Relaxed structures: NaLi2CrO4

Films of NaLi2CrO4 with (100) faces were cut to different thicknesses. Each has the bulk's composition, and bare surfaces. Indices refer to the conventional cell of the ordered crystal (I-42m). The in-plane lattice was held at the bulk's, and all atoms relaxed.

The (100) surface of NaLi2CrO4 (I-42m), 5.0 Å film, spin-polarized, relaxed in r2SCAN:
16
Lattice="4.9364 0 0 0 7.3568 0 0 0 17.4762" pbc="T T F"
O 1.775 1.298 6.657
O 3.162 6.058 6.657
Na 2.468 3.678 7.027
Cr 2.468 0 7.431
Li 0.385 1.479 8.002
Li 4.552 5.878 8.002
O 3.66 0.648 8.537
O 1.276 6.709 8.537
O 1.192 3.03 8.939
O 3.744 4.326 8.939
Li 2.853 2.2 9.474
Li 2.084 5.157 9.474
Cr 0 3.678 10.046
Na 0 0 10.449
O 4.243 2.38 10.819
O 0.694 4.977 10.819

The (100) surface of NaLi2CrO4 (I-42m), 5.0 Å film, spin-polarized, relaxed in PBEsol:
16
Lattice="4.9964 0 0 0 7.1138 0 0 0 17.4762" pbc="T T F"
O 1.821 1.303 6.633
O 3.175 5.811 6.633
Na 2.498 3.557 6.974
Cr 2.498 0 7.42
Li 0.419 1.398 8.009
Li 4.577 5.716 8.009
O 3.719 0.601 8.511
O 1.277 6.513 8.511
O 1.221 2.956 8.965
O 3.775 4.157 8.965
Li 2.917 2.159 9.467
Li 2.079 4.954 9.467
Cr 0 3.557 10.057
Na 0 0 10.502
O 4.319 2.254 10.844
O 0.677 4.86 10.844

The (100) surface of NaLi2CrO4 (I-42m), 7.5 Å film, spin-polarized, relaxed in r2SCAN:
24
Lattice="4.9364 0 0 0 7.3568 0 0 0 19.9744" pbc="T T F"
O 1.623 1.153 6.542
O 3.314 6.204 6.542
Cr 2.468 0 7.369
Na 2.468 3.678 7.497
Li 0.222 1.549 7.741
Li 4.714 5.808 7.741
O 3.543 0.848 8.431
O 1.393 6.509 8.431
O 1.026 2.691 9.007
O 3.911 4.666 9.007
Na 0 0 9.987
Li 2.468 1.751 9.987
Cr 0 3.678 9.987
Li 2.468 5.606 9.987
O 3.911 2.691 10.968
O 1.026 4.666 10.968
O 1.393 0.848 11.543
O 3.543 6.509 11.543
Li 4.714 1.549 12.233
Li 0.222 5.808 12.233
Na 2.468 3.678 12.477
Cr 2.468 0 12.606
O 3.314 1.153 13.432
O 1.623 6.204 13.432

The (100) surface of NaLi2CrO4 (I-42m), 7.5 Å film, spin-polarized, relaxed in PBEsol:
24
Lattice="4.9964 0 0 0 7.1138 0 0 0 19.9744" pbc="T T F"
O 1.701 1.19 6.502
O 3.295 5.923 6.502
Cr 2.498 0 7.335
Na 2.498 3.557 7.446
Li 0.259 1.466 7.708
Li 4.738 5.648 7.708
O 3.612 0.791 8.391
O 1.384 6.323 8.391
O 1.035 2.588 9.001
O 3.961 4.526 9.001
Na 0 0 9.987
Li 2.498 1.698 9.987
Cr 0 3.557 9.987
Li 2.498 5.415 9.987
O 3.961 2.588 10.974
O 1.035 4.526 10.974
O 1.384 0.791 11.583
O 3.612 6.323 11.583
Li 4.738 1.466 12.266
Li 0.259 5.648 12.266
Na 2.498 3.557 12.528
Cr 2.498 0 12.64
O 3.295 1.19 13.472
O 1.701 5.923 13.472

The (100) surface of NaLi2CrO4 (I-42m), 10.0 Å film, spin-polarized, relaxed in r2SCAN:
32
Lattice="4.9364 0 0 0 7.3568 0 0 0 22.4726" pbc="T T F"
O 1.778 1.289 6.619
O 3.159 6.067 6.619
Na 2.468 3.678 7.295
Cr 2.468 0 7.397
Li 0.355 1.351 7.94
Li 4.582 6.006 7.94
O 3.648 0.614 8.534
O 1.288 6.743 8.534
O 1.098 2.773 8.999
O 3.839 4.584 8.999
Li 2.573 1.699 9.895
Cr 0 3.678 9.937
Li 2.363 5.658 9.895
Na 0 0 10.363
O 4.077 2.573 10.907
O 0.86 4.783 10.907
O 1.609 1.105 11.566
O 3.328 6.252 11.566
Na 2.468 3.678 12.11
Cr 2.468 0 12.535
Li 0.105 1.98 12.578
Li 4.831 5.377 12.578
O 3.566 0.906 13.474
O 1.371 6.451 13.474
O 1.18 3.064 13.938
O 3.757 4.292 13.938
Li 2.823 2.327 14.533
Li 2.113 5.029 14.533
Cr 0 3.678 15.076
Na 0 0 15.178
O 4.246 2.389 15.853
O 0.69 4.968 15.853

The (100) surface of NaLi2CrO4 (I-42m), 10.0 Å film, spin-polarized, relaxed in PBEsol:
32
Lattice="4.9964 0 0 0 7.1138 0 0 0 22.4726" pbc="T T F"
O 1.822 1.283 6.567
O 3.174 5.831 6.567
Na 2.498 3.557 7.258
Cr 2.498 0 7.366
Li 0.378 1.314 7.903
Li 4.618 5.8 7.903
O 3.698 0.589 8.477
O 1.298 6.525 8.477
O 1.126 2.7 8.977
O 3.87 4.414 8.977
Li 2.601 1.667 9.882
Cr 0 3.557 9.936
Li 2.395 5.446 9.882
Na 0 0 10.356
O 4.132 2.46 10.915
O 0.864 4.654 10.915
O 1.634 1.097 11.557
O 3.363 6.017 11.557
Na 2.498 3.557 12.116
Cr 2.498 0 12.537
Li 0.103 1.89 12.591
Li 4.893 5.224 12.591
O 3.624 0.857 13.496
O 1.372 6.256 13.496
O 1.2 2.968 13.995
O 3.796 4.146 13.995
Li 2.876 2.243 14.569
Li 2.12 4.871 14.569
Cr 0 3.557 15.106
Na 0 0 15.214
O 4.32 2.274 15.905
O 0.676 4.84 15.905

The (100) surface of NaLi2CrO4 (I-42m), 12.5 Å film, spin-polarized, relaxed in r2SCAN:
40
Lattice="4.9364 0 0 0 7.3568 0 0 0 24.9708" pbc="T T F"
O 1.715 1.243 6.596
O 3.221 6.114 6.596
Cr 2.468 0 7.393
Na 2.468 3.678 7.375
Li 0.293 1.436 7.848
Li 4.643 5.921 7.848
O 3.608 0.725 8.497
O 1.328 6.632 8.497
O 1.047 2.737 9.014
O 3.89 4.62 9.014
Li 2.526 1.753 9.936
Li 2.41 5.603 9.936
Cr 0 3.678 9.984
Na 0 0 10.196
O 3.994 2.64 10.95
O 0.942 4.717 10.95
O 1.509 1.014 11.513
O 3.428 6.343 11.513
Cr 2.468 0 12.485
Li 0 1.866 12.485
Na 2.468 3.678 12.485
Li 0 5.491 12.485
O 3.428 1.014 13.458
O 1.509 6.343 13.458
O 0.942 2.64 14.021
O 3.994 4.717 14.021
Na 0 0 14.775
Li 2.41 1.753 15.034
Cr 0 3.678 14.986
Li 2.526 5.603 15.034
O 3.89 2.737 15.956
O 1.047 4.62 15.956
O 1.328 0.725 16.474
O 3.608 6.632 16.474
Li 4.643 1.436 17.123
Li 0.293 5.921 17.123
Cr 2.468 0 17.578
Na 2.468 3.678 17.596
O 3.221 1.243 18.374
O 1.715 6.114 18.374

The (100) surface of NaLi2CrO4 (I-42m), 12.5 Å film, spin-polarized, relaxed in PBEsol:
40
Lattice="4.9964 0 0 0 7.1138 0 0 0 24.9708" pbc="T T F"
O 1.797 1.26 6.525
O 3.2 5.854 6.525
Cr 2.498 0 7.34
Na 2.498 3.557 7.292
Li 0.348 1.357 7.811
Li 4.648 5.757 7.811
O 3.682 0.648 8.418
O 1.315 6.465 8.418
O 1.081 2.66 8.964
O 3.915 4.453 8.964
Li 2.55 1.729 9.922
Cr 0 3.557 9.949
Li 2.447 5.385 9.922
Na 0 0 10.197
O 4.046 2.532 10.932
O 0.951 4.582 10.932
O 1.533 0.997 11.503
O 3.463 6.117 11.503
Cr 2.498 0 12.485
Li 0 1.822 12.485
Na 2.498 3.557 12.485
Li 0 5.292 12.485
O 3.463 0.997 13.468
O 1.533 6.117 13.468
O 0.951 2.532 14.039
O 4.046 4.582 14.039
Na 0 0 14.774
Li 2.447 1.729 15.049
Cr 0 3.557 15.022
Li 2.55 5.385 15.049
O 3.915 2.66 16.007
O 1.081 4.453 16.007
O 1.315 0.648 16.553
O 3.682 6.465 16.553
Li 4.648 1.357 17.16
Li 0.348 5.757 17.16
Cr 2.498 0 17.631
Na 2.498 3.557 17.679
O 3.2 1.26 18.446
O 1.797 5.854 18.446
